Relaxed structures: CaCuO2

In CaCuO2, every Cu atom was replaced by Fe, Co, Sr or Cd. Each began in the structure of CaCuO2, and the atoms and the lattice relaxed within its symmetry.

CaFeO2 (P4/mmm), spin-polarized, unstable to distortion according to a learned potential, relaxed in LDA (SIESTA):
{"group": "P4/mmm", "cell": {"a": 3.73, "c": 3.118}, "sites": [["Ca", "1d", 0.5, 0.5, 0.5], ["Fe", "1a", 0, 0, 0], ["O", "2f", 0, 0.5, 0]]}

CaCoO2 (P4/mmm), spin-polarized, relaxed in PBEsol (VASP):
{"group": "P4/mmm", "cell": {"a": 3.737, "c": 3.192}, "sites": [["Ca", "1d", 0.5, 0.5, 0.5], ["Co", "1a", 0, 0, 0], ["O", "2f", 0, 0.5, 0]]}

CaCoO2 (P4/mmm), spin-polarized, relaxed in LDA (SIESTA):
{"group": "P4/mmm", "cell": {"a": 3.705, "c": 3.129}, "sites": [["Ca", "1d", 0.5, 0.5, 0.5], ["Co", "1a", 0, 0, 0], ["O", "2f", 0, 0.5, 0]]}

CaSrO2 (P4/mmm), unstable to distortion according to a learned potential, relaxed in PBEsol (VASP):
{"group": "P4/mmm", "cell": {"a": 4.594, "c": 3.27}, "sites": [["Ca", "1d", 0.5, 0.5, 0.5], ["O", "2f", 0, 0.5, 0], ["Sr", "1a", 0, 0, 0]]}

CaSrO2 (P4/mmm), unstable to distortion according to a learned potential, relaxed in LDA (SIESTA):
{"group": "P4/mmm", "cell": {"a": 4.54, "c": 3.196}, "sites": [["Ca", "1d", 0.5, 0.5, 0.5], ["O", "2f", 0, 0.5, 0], ["Sr", "1a", 0, 0, 0]]}

CaCdO2 (P4/mmm), unstable to distortion according to a learned potential, relaxed in LDA (SIESTA):
{"group": "P4/mmm", "cell": {"a": 4.211, "c": 3.088}, "sites": [["Ca", "1d", 0.5, 0.5, 0.5], ["Cd", "1a", 0, 0, 0], ["O", "2f", 0, 0.5, 0]]}

CaCdO2 (P4/mmm), held on the lattice of CaCuO2, relaxed in PBEsol (VASP):
{"group": "P4/mmm", "cell": {"a": 3.824, "c": 3.154}, "sites": [["Ca", "1d", 0.5, 0.5, 0.5], ["Cd", "1a", 0, 0, 0], ["O", "2f", 0, 0.5, 0]]}

CaCdO2 (P4/mmm), held on the lattice of CaCuO2, relaxed in LDA (SIESTA):
{"group": "P4/mmm", "cell": {"a": 3.793, "c": 3.1}, "sites": [["Ca", "1d", 0.5, 0.5, 0.5], ["Cd", "1a", 0, 0, 0], ["O", "2f", 0, 0.5, 0]]}
